Relaxed structures: ScInN2

One point defect at a time was put into ScInN2: N vacancy (next to 4 In and 2 Sc); In vacancy. The perfect cell has 32 atoms. Its lattice was held, and the atoms relaxed.

A neutral N vacancy (next to 4 In and 2 Sc) in ScInN2 (Pmmn), 32-atom cell, spin-polarized, relaxed in r2SCAN (VASP):
{"group": "Fmm2", "cell": {"a": 9.193, "b": 13.041, "c": 12.897}, "sites": [["In", "8b", 0.25, 0.25, 0.1859], ["In", "8c", 0, 0.1237, 0.8136], ["In", "8c", 0, 0.126, 0.3164], ["In", "8d", 0.2385, 0, 0.1846], ["N", "4a", 0, 0, 0.4433], ["N", "4a", 0, 0, 0.6863], ["N", "4a", 0, 0, 0.9481], ["N", "8c", 0, 0.2469, 0.1859], ["N", "8c", 0, 0.2494, 0.9435], ["N", "16e", 0.2472, 0.1265, 0.5545], ["N", "16e", 0.249, 0.1255, 0.815], ["Sc", "8b", 0.25, 0.25, 0.4387], ["Sc", "8c", 0, 0.1232, 0.5628], ["Sc", "8c", 0, 0.1299, 0.059], ["Sc", "8d", 0.2483, 0, 0.939]]}

A neutral N vacancy (next to 4 In and 2 Sc) in ScInN2 (Pmmn), 32-atom cell, spin-polarized, relaxed in PBE (VASP):
{"group": "Fmm2", "cell": {"a": 9.248, "b": 13.119, "c": 12.971}, "sites": [["In", "8b", 0.25, 0.25, 0.1858], ["In", "8c", 0, 0.1234, 0.8132], ["In", "8c", 0, 0.1261, 0.3167], ["In", "8d", 0.2364, 0, 0.1847], ["N", "4a", 0, 0, 0.4448], ["N", "4a", 0, 0, 0.6854], ["N", "4a", 0, 0, 0.9494], ["N", "8c", 0, 0.2471, 0.1853], ["N", "8c", 0, 0.2495, 0.9445], ["N", "16e", 0.2476, 0.1264, 0.5534], ["N", "16e", 0.2489, 0.1256, 0.8155], ["Sc", "8b", 0.25, 0.25, 0.439], ["Sc", "8c", 0, 0.1226, 0.5626], ["Sc", "8c", 0, 0.1309, 0.058], ["Sc", "8d", 0.2477, 0, 0.9397]]}

A neutral In vacancy in ScInN2 (Pmmn), 32-atom cell, spin-polarized, relaxed in r2SCAN (VASP):
{"group": "Fmm2", "cell": {"a": 9.193, "b": 13.041, "c": 12.897}, "sites": [["In", "4a", 0, 0, 0.9351], ["In", "8c", 0, 0.2438, 0.4351], ["In", "16e", 0.2466, 0.1229, 0.5627], ["N", "8b", 0.25, 0.25, 0.1943], ["N", "8b", 0.25, 0.25, 0.4357], ["N", "8c", 0, 0.1252, 0.0648], ["N", "8c", 0, 0.1255, 0.8052], ["N", "8c", 0, 0.1288, 0.3006], ["N", "8c", 0, 0.1301, 0.5711], ["N", "8d", 0.2378, 0, 0.9346], ["N", "8d", 0.2499, 0, 0.6943], ["Sc", "4a", 0, 0, 0.1926], ["Sc", "4a", 0, 0, 0.6826], ["Sc", "8c", 0, 0.2496, 0.1876], ["Sc", "16e", 0.2471, 0.123, 0.3142]]}

A neutral In vacancy in ScInN2 (Pmmn), 32-atom cell, spin-polarized, relaxed in PBE (VASP) (doubtful):
{"group": "Fmm2", "cell": {"a": 9.248, "b": 13.119, "c": 12.971}, "sites": [["In", "4a", 0, 0, 0.9347], ["In", "8c", 0, 0.2432, 0.435], ["In", "16e", 0.2465, 0.1226, 0.5627], ["N", "8b", 0.25, 0.25, 0.1956], ["N", "8b", 0.25, 0.25, 0.4352], ["N", "8c", 0, 0.1254, 0.0654], ["N", "8c", 0, 0.1255, 0.8037], ["N", "8c", 0, 0.1284, 0.2998], ["N", "8c", 0, 0.1299, 0.572], ["N", "8d", 0.2375, 0, 0.9339], ["N", "8d", 0.25, 0, 0.1956], ["Sc", "4a", 0, 0, 0.1935], ["Sc", "4a", 0, 0, 0.6821], ["Sc", "8c", 0, 0.2497, 0.1879], ["Sc", "16e", 0.2465, 0.1229, 0.3139]]}
